Relaxed structures: Sr2Pt3AuGa4

Biaxial strain was applied to Sr2Pt3AuGa4 in the (001) plane. Positive strain is tensile. The atoms and the rest of the lattice relaxed, so that the only stress is the imposed one.

Sr2Pt3AuGa4 (P-4m2), relaxed in PBEsol (GPAW):
{"group": "P-4m2", "cell": {"a": 4.443, "c": 10.126}, "sites": [["Au", "1b", 0.5, 0.5, 0], ["Ga", "1c", 0.5, 0.5, 0.5], ["Ga", "1d", 0, 0, 0.5], ["Ga", "2g", 0, 0.5, 0.8721], ["Pt", "1a", 0, 0, 0], ["Pt", "2g", 0, 0.5, 0.6252], ["Sr", "2g", 0, 0.5, 0.2488]]}

Sr2Pt3AuGa4 (P-4m2), -1% biaxial strain in the (001) plane, relaxed in r2SCAN (VASP):
{"group": "P-4m2", "cell": {"a": 4.434, "c": 10.233}, "sites": [["Au", "1b", 0.5, 0.5, 0], ["Ga", "1c", 0.5, 0.5, 0.5], ["Ga", "1d", 0, 0, 0.5], ["Ga", "2g", 0, 0.5, 0.8726], ["Pt", "1a", 0, 0, 0], ["Pt", "2g", 0, 0.5, 0.6262], ["Sr", "2g", 0, 0.5, 0.2497]]}

Sr2Pt3AuGa4 (P-4m2), -1% biaxial strain in the (001) plane, relaxed in PBEsol (GPAW):
{"group": "P-4m2", "cell": {"a": 4.399, "c": 10.281}, "sites": [["Au", "1b", 0.5, 0.5, 0], ["Ga", "1c", 0.5, 0.5, 0.5], ["Ga", "1d", 0, 0, 0.5], ["Ga", "2g", 0, 0.5, 0.8706], ["Pt", "1a", 0, 0, 0], ["Pt", "2g", 0, 0.5, 0.6267], ["Sr", "2g", 0, 0.5, 0.2497]]}

Sr2Pt3AuGa4 (P-4m2), +1% biaxial strain in the (001) plane, relaxed in r2SCAN (VASP):
{"group": "P-4m2", "cell": {"a": 4.524, "c": 9.931}, "sites": [["Au", "1b", 0.5, 0.5, 0], ["Ga", "1c", 0.5, 0.5, 0.5], ["Ga", "1d", 0, 0, 0.5], ["Ga", "2g", 0, 0.5, 0.8747], ["Pt", "1a", 0, 0, 0], ["Pt", "2g", 0, 0.5, 0.6228], ["Sr", "2g", 0, 0.5, 0.2483]]}

Sr2Pt3AuGa4 (P-4m2), +1% biaxial strain in the (001) plane, relaxed in PBEsol (GPAW):
{"group": "P-4m2", "cell": {"a": 4.487, "c": 9.972}, "sites": [["Au", "1b", 0.5, 0.5, 0], ["Ga", "1c", 0.5, 0.5, 0.5], ["Ga", "1d", 0, 0, 0.5], ["Ga", "2g", 0, 0.5, 0.8733], ["Pt", "1a", 0, 0, 0], ["Pt", "2g", 0, 0.5, 0.6234], ["Sr", "2g", 0, 0.5, 0.248]]}

Sr2Pt3AuGa4 (P-4m2), +2% biaxial strain in the (001) plane, relaxed in r2SCAN (VASP):
{"group": "P-4m2", "cell": {"a": 4.569, "c": 9.79}, "sites": [["Au", "1b", 0.5, 0.5, 0], ["Ga", "1c", 0.5, 0.5, 0.5], ["Ga", "1d", 0, 0, 0.5], ["Ga", "2g", 0, 0.5, 0.8754], ["Pt", "1a", 0, 0, 0], ["Pt", "2g", 0, 0.5, 0.6206], ["Sr", "2g", 0, 0.5, 0.2476]]}

Sr2Pt3AuGa4 (P-4m2), +2% biaxial strain in the (001) plane, relaxed in PBEsol (GPAW):
{"group": "P-4m2", "cell": {"a": 4.532, "c": 9.823}, "sites": [["Au", "1b", 0.5, 0.5, 0], ["Ga", "1c", 0.5, 0.5, 0.5], ["Ga", "1d", 0, 0, 0.5], ["Ga", "2g", 0, 0.5, 0.8743], ["Pt", "1a", 0, 0, 0], ["Pt", "2g", 0, 0.5, 0.6212], ["Sr", "2g", 0, 0.5, 0.2474]]}

Sr2Pt3AuGa4 (P-4m2), +2% biaxial strain in the (001) plane, other dimensions held, relaxed in r2SCAN (VASP):
{"group": "P-4m2", "cell": {"a": 4.569, "c": 10.084}, "sites": [["Au", "1b", 0.5, 0.5, 0], ["Ga", "1c", 0.5, 0.5, 0.5], ["Ga", "1d", 0, 0, 0.5], ["Ga", "2g", 0, 0.5, 0.8752], ["Pt", "1a", 0, 0, 0], ["Pt", "2g", 0, 0.5, 0.6225], ["Sr", "2g", 0, 0.5, 0.2479]]}

Sr2Pt3AuGa4 (P-4m2), +2% biaxial strain in the (001) plane, other dimensions held, relaxed in PBEsol (GPAW):
{"group": "P-4m2", "cell": {"a": 4.532, "c": 10.127}, "sites": [["Au", "1b", 0.5, 0.5, 0], ["Ga", "1c", 0.5, 0.5, 0.5], ["Ga", "1d", 0, 0, 0.5], ["Ga", "2g", 0, 0.5, 0.8739], ["Pt", "1a", 0, 0, 0], ["Pt", "2g", 0, 0.5, 0.6233], ["Sr", "2g", 0, 0.5, 0.2474]]}
